Computed properties of Rb3ZnF6 (P-1)

Rb3ZnF6 was modelled from K3ZnF6 (P-1) by replacing K by Rb.

How was it computed?
The DFT code relaxed the cell in PBEsol, with the DFT code's soft PAW datasets, plane waves to 420 eV, Gaussian smearing of 0.1 eV. A copy was also relaxed with the hybrid HSE06 and the machine-learned potential PET-MAD-S 1.6.

Computing times, on virtual CPUs of a shared AMD EPYC server
Method | k-points | One run
PBEsol | 6×6×6 | 67 s on 1 CPU
r2SCAN | 6×6×6 | 63 s on 1 CPU
HSE06 | 6×6×6 | 66 s on 6 CPUs
PET-MAD-S 1.6 | n/a | under 1 s on 1 CPU
One run is the wall time to compute the 10-atom cell from scratch, at fixed geometry with those k-points, plus any analysis of its bands, orbitals and charges, which differs between methods.

HSE06 tends to make a metal's bands too wide and its moments too large, so a GGA is often nearer to measurement. The density of states is a broadened average over interpolated bands, and can be 20% or more from the value at the Fermi level itself. A review of the runs doubts the density of states from HSE06, as this method may have relaxed the cell to another structure than the given one. A review of the runs doubts the density of states from HSE06, as the average over energy may be far from the value at the Fermi level itself, and can even change the other way.

Where are the atoms?
The crystal is triclinic (P-1). Its primitive cell in fractional coordinates:
a, b, c = 6.283, 6.201, 6.46 Å; α, β, γ = 60.8°, 61.4°, 60.05°
F 0.2255 0.6762 0.3492
F 0.7745 0.3238 0.6508
F 0.308 0.2758 0.7857
F 0.692 0.7242 0.2143
F 0.3288 0.7573 0.6716
F 0.6712 0.2427 0.3284
Rb 0 0 0
Rb 0.249 0.2356 0.2669
Rb 0.751 0.7644 0.7331
Zn 0.5 0.5 0.5

What does the calculation predict?
Formation energy (eV/atom): PBEsol gives −2.373, HSE06 gives −2.351, PET-MAD-S 1.6 gives −2.627
Volume per atom (Å³): PBEsol gives 18.09, HSE06 gives 18.77, PET-MAD-S 1.6 gives 18.09
Bulk modulus (GPa): PBEsol gives 33, PET-MAD-S 1.6 gives 38
Density of states at E_F (states/eV per atom): PBEsol gives 0.91, HSE06 gives 0.56

It has no band gap in PBEsol, and the states at the Fermi level are mainly F p and Zn d. It has none in HSE06 either.

What is known of its stability?
At 0 K, PBEsol finds no imaginary vibration at the zone centre, though PET-MAD-S 1.6 finds it unstable, with imaginary vibration in a supercell of 80 atoms (down to 27i cm⁻¹).